Relaxed structures: Nb2WMoS8

The amount of Bi in Nb2WMoS8 was varied, by putting it in place of one Nb atom (site 1 of 2) in cells of 48 and 24 atoms. In each cell the atoms and the lattice relaxed.

Nb2WMoS8 (Pmm2), relaxed in rev-vdW-DF2 (VASP):
{"group": "Pmm2", "cell": {"a": 3.252, "b": 12.163, "c": 5.642}, "sites": [["Mo", "1b", 0, 0.5, 0.3362], ["Nb", "1c", 0.5, 0, 0.1706], ["Nb", "1d", 0.5, 0.5, 0.8306], ["S", "2g", 0, 0.1298, 0.3377], ["S", "2g", 0, 0.3708, 0.6627], ["S", "2h", 0.5, 0.127, 0.8277], ["S", "2h", 0.5, 0.3732, 0.1721], ["W", "1a", 0, 0, 0.6623]]}

Bi substituting for Nb (site 1 of 2) in Nb2WMoS8 (Pmm2), 12.5% Bi, relaxed in r2SCAN+D3(BJ) (VASP):
{"group": "Amm2", "cell": {"a": 12.189, "b": 13.089, "c": 11.454}, "sites": [["Bi", "2a", 0, 0, 0.0425], ["Mo", "4e", 0.5, 0.1248, 0.9566], ["Mo", "4e", 0.5, 0.125, 0.4571], ["Nb", "2a", 0, 0, 0.545], ["Nb", "2b", 0.5, 0, 0.2103], ["Nb", "2b", 0.5, 0, 0.7101], ["Nb", "4d", 0, 0.245, 0.5355], ["Nb", "4e", 0.5, 0.2499, 0.2101], ["S", "4c", 0.1246, 0, 0.7127], ["S", "4c", 0.1294, 0, 0.2341], ["S", "4c", 0.3754, 0, 0.0393], ["S", "4c", 0.3757, 0, 0.5394], ["S", "8f", 0.1253, 0.2392, 0.2067], ["S", "8f", 0.1313, 0.1362, 0.9383], ["S", "8f", 0.132, 0.1233, 0.4632], ["S", "8f", 0.3733, 0.125, 0.7937], ["S", "8f", 0.3733, 0.125, 0.2944], ["S", "8f", 0.3758, 0.2498, 0.0392], ["W", "4d", 0, 0.1232, 0.307], ["W", "4d", 0, 0.134, 0.7833]]}

Bi substituting for Nb (site 1 of 2) in Nb2WMoS8 (Pmm2), 12.5% Bi, relaxed in rev-vdW-DF2 (VASP):
{"group": "Amm2", "cell": {"a": 12.162, "b": 13.075, "c": 11.442}, "sites": [["Bi", "2a", 0, 0, 0.0431], ["Mo", "4e", 0.5, 0.1248, 0.9567], ["Mo", "4e", 0.5, 0.125, 0.4572], ["Nb", "2a", 0, 0, 0.5442], ["Nb", "2b", 0.5, 0, 0.2099], ["Nb", "2b", 0.5, 0, 0.7097], ["Nb", "4d", 0, 0.2454, 0.5365], ["Nb", "4e", 0.5, 0.2499, 0.2096], ["S", "4c", 0.1261, 0, 0.7123], ["S", "4c", 0.1312, 0, 0.2347], ["S", "4c", 0.3738, 0, 0.0393], ["S", "4c", 0.3741, 0, 0.5393], ["S", "8f", 0.1272, 0.2399, 0.2066], ["S", "8f", 0.1332, 0.1371, 0.9386], ["S", "8f", 0.1334, 0.1234, 0.4631], ["S", "8f", 0.3719, 0.125, 0.7936], ["S", "8f", 0.3719, 0.125, 0.2944], ["S", "8f", 0.3742, 0.2498, 0.0392], ["W", "4d", 0, 0.1238, 0.3062], ["W", "4d", 0, 0.1331, 0.7835]]}

Bi substituting for Nb (site 1 of 2) in Nb2WMoS8 (Pmm2), 25% Bi, relaxed in r2SCAN+D3(BJ) (VASP):
{"group": "Amm2", "cell": {"a": 12.124, "b": 6.628, "c": 11.612}, "sites": [["Bi", "2a", 0, 0, 0.335], ["Mo", "4e", 0.5, 0.2499, 0.4174], ["Nb", "2a", 0, 0, 0.8409], ["Nb", "2b", 0.5, 0, 0.1646], ["Nb", "2b", 0.5, 0, 0.6643], ["S", "4c", 0.1227, 0, 0.6631], ["S", "4c", 0.1309, 0, 0.1512], ["S", "4c", 0.3759, 0, 0.3351], ["S", "4c", 0.3763, 0, 0.8351], ["S", "8f", 0.1337, 0.2295, 0.9275], ["S", "8f", 0.3739, 0.2498, 0.5803], ["W", "4d", 0, 0.24, 0.0801]]}

Bi substituting for Nb (site 1 of 2) in Nb2WMoS8 (Pmm2), 25% Bi, relaxed in rev-vdW-DF2 (VASP):
{"group": "Amm2", "cell": {"a": 12.093, "b": 6.622, "c": 11.597}, "sites": [["Bi", "2a", 0, 0, 0.3356], ["Mo", "4e", 0.5, 0.2498, 0.4174], ["Nb", "2a", 0, 0, 0.8403], ["Nb", "2b", 0.5, 0, 0.1649], ["Nb", "2b", 0.5, 0, 0.6647], ["S", "4c", 0.1245, 0, 0.6634], ["S", "4c", 0.1326, 0, 0.1507], ["S", "4c", 0.3743, 0, 0.3351], ["S", "4c", 0.3747, 0, 0.8351], ["S", "8f", 0.1361, 0.2283, 0.9275], ["S", "8f", 0.3724, 0.2498, 0.5802], ["W", "4d", 0, 0.2415, 0.0801]]}
